ScInN2 (P-6m2)

ScInN2 was modelled from ScAlN2 (P-6m2; itself made from AlN by substitution) by replacing Al by In.

Structure relaxed by PBEsol in the program ABINIT. Also run on that structure: SCAN (VASP). Relaxed separately: the machine-learned potential PET-OMat-S.

Computing times, on virtual CPUs of a shared server
Method | k-points | One run
PBEsol (ABINIT) | 10×10×7 | 2.3 min on 6 CPUs
SCAN (VASP) | 10×10×7 | not given
PET-OMat-S | n/a | under 1 s on 1 CPU
One run is the wall time to compute the 4-atom cell from scratch, at fixed geometry with those k-points, plus any analysis of its bands, orbitals and charges, which differs between methods.

The crystal is hexagonal (P-6m2). Its primitive cell in POSCAR format:
ScInN2
1.0
3.7212 0 0
-1.8606 3.2227 0
0 0 4.6444
N In Sc
2 1 1
Direct
0 0 0
0.3333 0.6667 0.5
0 0 0.5
0.3333 0.6667 0

Sc has 5 N at 2.15 to 2.32 Å; In has 5 N at 2.15 to 2.32 Å.

At 0 K, PBEsol in the program VASP finds no imaginary vibration at the zone centre.

Property | Method and value
Band gap (eV) | PBEsol gives 0.29, SCAN gives 0.60
Formation energy (eV/atom) | PBEsol gives −0.891, PET-OMat-S gives −0.808
Volume per atom (Å³) | PBEsol gives 13.92, PET-OMat-S gives 14.41
Bulk modulus (GPa) | PET-OMat-S gives 147
Harmonic-mean electron mass (m_e) | SCAN gives 0.134
Harmonic-mean hole mass (m_e) | SCAN gives 0.61
Shear modulus (GPa) | PET-OMat-S gives 62
Highest TO phonon at Γ (cm⁻¹) | PET-OMat-S gives 529